Crystal record: Sc4PAsSb2 (Imma)

This crystal was modelled from Sc4PAsBi2 (P2/m) by rearranging the As and Bi atoms into a pattern of space group C2/m, then replacing Bi by Sb.

How was it computed?
Structure relaxed by r2SCAN in the program VASP. Relaxed separately: PBEsol (VASP) and the machine-learned potential PET-OMat-S.

Computing times, on virtual CPUs of a shared Intel Xeon server
Method | k-points | One run
r2SCAN (VASP) | 5×5×5 | 4.4 min on 6 CPUs
PBEsol (VASP) | 5×5×5 | 5.2 min on 2 CPUs
HSE06 (VASP) | 3×3×3 | 20 min on 16 CPUs
PET-OMat-S | n/a | under 1 s on 1 CPU
One run is the wall time to compute the 16-atom cell from scratch, at fixed geometry with those k-points, plus any analysis of its bands, orbitals and charges, which differs between methods.

The formation energy's elemental references include orthorhombic P.

Where are the atoms?
The crystal is orthorhombic (Imma). Its primitive cell in POSCAR format:
Sc4PAsSb2
1.0
2.1748 -6.5824 3.9722
2.1748 -6.5824 -3.9722
4.7568 6.4799 0
P Sc As Sb
2 8 2 4
Direct
0 0 0.5
0.5 0.5 0.5
0.2401 0.2401 0.7401
0.7401 0.7401 0.7401
0.7599 0.7599 0.2599
0.2599 0.2599 0.2599
0.25 0.75 0.268
0.75 0.25 0.2703
0.25 0.75 0.7297
0.75 0.25 0.732
0.5 0 0.5
0 0.5 0
0 0.5 0.5
0 0 0
0.5 0.5 0
0.5 0 0

What is known of its stability?
At 0 K, PET-OMat-S finds no imaginary vibration at the zone centre.

What does the calculation predict?
Formation energy (eV/atom): r2SCAN gives −1.335, PBEsol gives −1.179, PET-OMat-S gives −1.137
Volume per atom (Å³): r2SCAN gives 22.54, PBEsol gives 21.67, PET-OMat-S gives 22.56
Bulk modulus (GPa): PET-OMat-S gives 76

It has no band gap in r2SCAN.